Tetragonal NbPdZn2 from first principles

The starting structure is a calculated one from the Alexandria database (agm001138945).

r2SCAN: meta-GGA DFT (our DFT code), gave the structure
HSE06: hybrid DFT (our DFT code), at the r2SCAN geometry
PBEsol: plane-wave DFT (our DFT code), relaxed for itself
PET-MAD-S 1.6: machine-learned potential, relaxed for itself

Computing times, on virtual CPUs of a shared AMD EPYC server
Method | k-points | One run
r2SCAN (our DFT code) | 12×12×5 | 26 s on 1 CPU
r2SCAN (GPAW) | 12×12×5 | not given
PBEsol (our DFT code) | 12×12×5 | 18 s on 1 CPU
rMS-RPBEl (VASP) | 12×12×5 | not given
r2SCAN (our DFT code, second run) | 12×12×5 | 28 s on 1 CPU
HSE06 (our DFT code) | 11×11×5 | 30 s on 4 CPUs
PET-MAD-S 1.6 | n/a | under 1 s on 1 CPU
PBEsol+DMFT (w2dynamics) | 12×12×6 | not given
One run is the wall time to compute the 4-atom cell from scratch, at fixed geometry with those k-points, plus any analysis of its bands, orbitals and charges, which differs between methods. DMFT's k-points and times are for primitive cells, which can have fewer atoms, and one run covers its bands and all the iterations of its loop.

The Fermi velocity is from interpolated bands, which at times puts it 10 to 20% too low. HSE06 tends to make a metal's bands too wide and its moments too large, so a GGA is often nearer to measurement. The density of states is a broadened average over interpolated bands, and can be 20% or more from the value at the Fermi level itself.

data_NbPdZn2
_symmetry_space_group_name_H-M 'P4/mmm'
_symmetry_Int_Tables_number 123
_cell_length_a 2.934
_cell_length_b 2.934
_cell_length_c 6.928
_cell_angle_alpha 90
_cell_angle_beta 90
_cell_angle_gamma 90
loop_
_atom_site_label
_atom_site_fract_x
_atom_site_fract_y
_atom_site_fract_z
Zn1 0.5 0.5 0.2713
Nb1 0 0 0
Pd1 0 0 0.5

At 0 K, PBEsol finds no imaginary vibration at the zone centre, though PET-MAD-S 1.6 finds it unstable, with imaginary vibration in a supercell of 64 atoms (down to 49i cm⁻¹).

Property | r2SCAN | HSE06 | PBEsol | PET-MAD-S 1.6
Formation energy (eV/atom) | −0.308 | n/a | −0.285 | −0.305
Volume per atom (Å³) | 14.91 | n/a | 14.64 | 14.95
Bulk modulus (GPa) | n/a | n/a | 160 | 137
Density of states at E_F (states/eV per atom) | 0.42 | 0.31 | 0.43 | n/a
Shear modulus (GPa) | n/a | n/a | 40 | 38
Debye temperature from elasticity (K) | n/a | n/a | 283 | 278
Highest phonon at Γ (cm⁻¹) | n/a | n/a | 231 | 221
Mean Fermi velocity (10⁵ m/s) | 5.7 | 6.5 | 5.2 | n/a

It has no band gap in r2SCAN. It has none in HSE06 either. Dynamical mean-field theory (PBEsol+DMFT in w2dynamics; U = 3 eV and J = 0.48 eV on Nb d) describes the paramagnet at 600 K. Such results depend on U and J. The paramagnet is a Fermi liquid. It has a mass enhancement of 1.1 and no large unscreened d moment.